Relaxed structures: PbSiC2

Films of PbSiC2 with (11-20) faces were cut to different thicknesses. Each has the bulk's composition, and bare surfaces. Indices refer to the conventional cell of the ordered crystal (P63mc). The in-plane lattice was held at the bulk's, and all atoms relaxed.

PbSiC2 (P63mc), relaxed in PBE (VASP):
{"group": "P6_3mc", "cell": {"a": 3.408, "c": 11.412}, "sites": [["C", "2a", 0, 0, 0.4829], ["C", "2b", "1/3", "2/3", 0.272], ["Pb", "2a", 0, 0, 0.1867], ["Si", "2b", "1/3", "2/3", 0.4345]]}

The (11-20) surface of PbSiC2 (P63mc), 3.4 Å film, relaxed in PBE (VASP):
16
Lattice="11.4119 0 0 0 5.9028 0 0 0 14.704" pbc="T T F"
C 8.249 0.98 6.52
C 2.543 4.923 6.52
Pb 9.349 2.854 6.568
Pb 3.643 3.049 6.568
C 5.783 2.832 6.823
C 0.077 3.071 6.823
Si 6.563 1.264 7.111
Si 0.858 4.639 7.111
Si 0.858 1.687 7.593
Si 6.563 4.216 7.593
C 0.077 0.119 7.881
C 5.783 5.783 7.881
Pb 3.643 0.098 8.136
Pb 9.349 5.805 8.136
C 2.543 1.972 8.184
C 8.249 3.931 8.184

The (11-20) surface of PbSiC2 (P63mc), 5.1 Å film, relaxed in PBE (VASP):
24
Lattice="11.4119 0 0 0 5.9028 0 0 0 16.408" pbc="T T F"
Pb 3.524 2.712 6.123
Pb 9.23 3.191 6.123
C 8.222 1.16 6.413
C 2.516 4.743 6.413
Si 6.531 1.067 6.881
Si 0.825 4.835 6.881
C 5.763 2.663 7.479
C 0.058 3.24 7.479
C 0.206 0.131 8.204
Pb 9.279 0.156 8.204
Si 0.975 1.782 8.204
C 2.764 1.913 8.204
C 8.47 3.99 8.204
Si 6.681 4.121 8.204
Pb 3.573 5.747 8.204
C 5.912 5.771 8.204
C 5.763 2.663 8.929
C 0.058 3.24 8.929
Si 6.531 1.067 9.527
Si 0.825 4.835 9.527
C 8.222 1.16 9.995
C 2.516 4.743 9.995
Pb 3.524 2.712 10.285
Pb 9.23 3.191 10.285

The (11-20) surface of PbSiC2 (P63mc), 6.8 Å film, relaxed in PBE (VASP):
32
Lattice="11.4119 0 0 0 5.9028 0 0 0 18.112" pbc="T T F"
Pb 3.698 2.605 5.699
Pb 9.404 3.297 5.699
C 5.576 2.82 6.887
C 11.282 3.083 6.887
Si 6.554 1.348 7.096
Si 0.848 4.555 7.096
C 8.32 1.878 7.397
C 2.614 4.024 7.397
Pb 3.669 0.144 7.841
Pb 9.375 5.759 7.841
C 0.36 0.103 8.186
Si 0.69 2.073 8.163
C 2.493 2.876 8.154
C 8.199 3.026 8.154
Si 6.396 3.83 8.163
C 6.066 5.8 8.186
Si 6.396 0.878 9.949
C 6.066 2.849 9.926
C 0.36 3.054 9.926
Si 0.69 5.024 9.949
C 8.199 0.075 9.958
C 2.493 5.828 9.958
Pb 9.375 2.807 10.271
Pb 3.669 3.096 10.271
C 2.614 1.073 10.715
C 8.32 4.83 10.715
Si 0.848 1.603 11.016
Si 6.554 4.3 11.016
C 11.282 0.132 11.225
C 5.576 5.771 11.225
Pb 9.404 0.346 12.413
Pb 3.698 5.557 12.413

The (11-20) surface of PbSiC2 (P63mc), 8.5 Å film, relaxed in PBE (VASP):
40
Lattice="11.4119 0 0 0 5.9028 0 0 0 19.816" pbc="T T F"
Pb 3.564 2.708 5.897
Pb 9.27 3.195 5.897
C 8.253 1.247 6.541
C 2.547 4.656 6.541
Si 6.578 1.307 7.116
C 5.634 2.863 7.066
C 11.34 3.04 7.066
Si 0.872 4.596 7.116
Pb 9.327 0.029 8.028
Pb 3.621 5.873 8.028
C 2.634 2 8.078
C 8.34 3.903 8.078
C 0.224 0.023 8.318
Si 0.768 1.916 8.252
Si 6.474 3.987 8.252
C 5.93 5.879 8.318
C 8.386 0.942 9.908
Si 6.486 0.987 9.908
Pb 3.602 2.905 9.908
C 5.932 2.931 9.908
C 0.226 2.972 9.908
Pb 9.308 2.998 9.908
Si 0.78 4.916 9.908
C 2.681 4.961 9.908
C 0.224 0.023 11.498
C 5.93 5.879 11.498
Si 0.768 1.916 11.564
Si 6.474 3.987 11.564
C 2.634 2 11.738
C 8.34 3.903 11.738
Pb 9.327 0.029 11.788
Pb 3.621 5.873 11.788
Si 6.578 1.307 12.7
C 5.634 2.863 12.749
C 11.34 3.04 12.749
Si 0.872 4.596 12.7
C 8.253 1.247 13.275
C 2.547 4.656 13.275
Pb 3.564 2.708 13.919
Pb 9.27 3.195 13.919
